Crystal record: GdCo4Sn4Ge2 (Fmm2)

The starting structure is that of YRu4Sn6 (I-42m), with Y replaced by Gd, the Sn on one of its sites replaced by Ge, and Ru replaced by Co.

Method
VASP relaxed the atoms and the lattice in PBE+U, with PBE PAW potentials (Co, Ge_d, Sn_d, Gd), a 520 eV cutoff, Gaussian smearing of 0.1 eV, U = 6 eV on Gd f and 4×4×3 k-points along the computed cell's own vectors. The spins are collinear and spin–orbit coupling is left out, so no moment has an orbital part. An atom's moment is the part within a sphere round it, so the atoms' moments needn't add up to the cell's. In a test, a search of spin orders like the one below ended with antiparallel spins for three in four known antiferromagnets, and with parallel ones for seven in eight ferromagnets.

Computing times, on virtual CPUs of a shared Intel Xeon server
Method | k-points | Work | Runs | Total CPU time
PBE+U (VASP) | 4×4×3 | 1 cell of 22 atoms, relaxed | 8 | 24 h
A total includes any relaxation, mostly from another method's geometry, and further runs for band edges, spin states, other properties or references, whose cells and meshes can differ.

The relaxed crystal lies within 0.1 Å of the higher symmetry I-42m. In a test of crystals so near a higher symmetry, about one in twenty had stopped over 1 meV per atom short of its minimum. The PBE+U formation energy is against the pure elements, each relaxed by the same method, and has no fitted corrections. In a test on known compounds, such values lay typically 0.05 eV per atom from measured enthalpies, and over 0.18 in one case of ten. It doesn't show whether the crystal is stable against other compounds.

Results
Property | Method and value
Net spin moment of the 22-atom cell | PBE+U gives 0.00 μB
Formation energy | PBE+U gives −0.276 eV/atom
Volume | PBE+U gives 17.94 Å³ per atom

In PBE+U the state given has antiparallel spins that cancel, and no gap or one of under 0.1 eV. Its spins started with sizes of 7 μB on Gd. The cell was doubled to hold this order. The crystal was first relaxed from a start with the spin of Gd opposed to those of the 3d metals, and two other patterns of signs were then tried at that geometry. The lower lay 3 meV per atom of Gd below the first state, so it was relaxed in its turn and is the one given. The first had parallel spins, with a net moment of 14.97 μB for this cell. So small a difference leaves the true order open. The relaxation kept the symmetry of the atoms and their starting spins. Any distortions of under 0.02 Å were then averaged out. The crystal started in the space group I-42m and ended in Fmm2. That change may belong to this one state at 0 K, and need not be seen in a sample.

Structure
The crystal is orthorhombic (Fmm2). Its 22-atom cell in extended XYZ format, in Å:
22
Lattice="-3.2118 3.2118 4.7964 3.2118 -3.2118 4.7964 6.4051 6.4051 0" pbc="T T T"
Co 1.154 -1.154 4.139
Co 2.058 2.058 0.659
Co -1.154 1.154 4.139
Co 1.144 1.144 5.455
Co 1.144 5.261 4.139
Co 5.261 5.261 5.455
Co 5.261 1.144 4.139
Co 4.347 4.347 0.659
Ge -0.005 3.207 4.796
Ge 3.207 -0.005 4.796
Ge 6.41 3.198 4.796
Ge 3.198 6.41 4.796
Sn -1.146 1.146 6.776
Sn 1.146 -1.146 6.776
Sn 2.064 2.064 7.613
Sn 1.139 1.139 2.816
Sn 2.057 4.348 1.98
Sn 4.348 2.057 1.98
Sn 5.266 5.266 2.816
Sn 4.341 4.341 7.613
Gd 0 0 9.592
Gd 3.203 3.203 4.795

Spin moments in μB, in the same order of atoms:
PBE+U: 0.04 −0.08 0.04 0.08 −0.04 0.08 −0.04 −0.08 0.00 0.00 0.00 0.00 0.00 0.00 0.00 0.00 0.00 0.00 0.00 0.00 6.92 −6.92